Relaxed structures: FeCo4Pd2Pt3

Hydrostatic pressure was applied to FeCo4Pd2Pt3. The atoms and the lattice relaxed at each pressure.

FeCo4Pd2Pt3 (Pmm2), at 5 GPa, spin-polarized, relaxed in PBEsol (VASP):
{"group": "Pmm2", "cell": {"a": 2.634, "b": 3.646, "c": 13.185}, "sites": [["Co", "1a", 0, 0, 0.2029], ["Co", "1a", 0, 0, 0.4012], ["Co", "1a", 0, 0, 0.5985], ["Co", "1a", 0, 0, 0.7987], ["Fe", "1a", 0, 0, 0.9995], ["Pd", "1d", 0.5, 0.5, 0.101], ["Pd", "1d", 0.5, 0.5, 0.6995], ["Pt", "1d", 0.5, 0.5, 0.2995], ["Pt", "1d", 0.5, 0.5, 0.5008], ["Pt", "1d", 0.5, 0.5, 0.8984]]}

FeCo4Pd2Pt3 (Pmm2), at 10 GPa, spin-polarized, relaxed in PBEsol (VASP):
{"group": "Pmm2", "cell": {"a": 2.619, "b": 3.619, "c": 13.11}, "sites": [["Co", "1a", 0, 0, 0.2025], ["Co", "1a", 0, 0, 0.4011], ["Co", "1a", 0, 0, 0.5989], ["Co", "1a", 0, 0, 0.7985], ["Fe", "1a", 0, 0, 0.9998], ["Pd", "1d", 0.5, 0.5, 0.101], ["Pd", "1d", 0.5, 0.5, 0.6996], ["Pt", "1d", 0.5, 0.5, 0.2995], ["Pt", "1d", 0.5, 0.5, 0.5008], ["Pt", "1d", 0.5, 0.5, 0.8985]]}

FeCo4Pd2Pt3 (Pmm2), at 15 GPa, spin-polarized, relaxed in PBEsol (VASP):
{"group": "Pmm2", "cell": {"a": 2.606, "b": 3.595, "c": 13.041}, "sites": [["Co", "1a", 0, 0, 0.2021], ["Co", "1a", 0, 0, 0.401], ["Co", "1a", 0, 0, 0.5992], ["Co", "1a", 0, 0, 0.7983], ["Fe", "1a", 0, 0, 0], ["Pd", "1d", 0.5, 0.5, 0.1009], ["Pd", "1d", 0.5, 0.5, 0.6996], ["Pt", "1d", 0.5, 0.5, 0.2994], ["Pt", "1d", 0.5, 0.5, 0.5009], ["Pt", "1d", 0.5, 0.5, 0.8985]]}
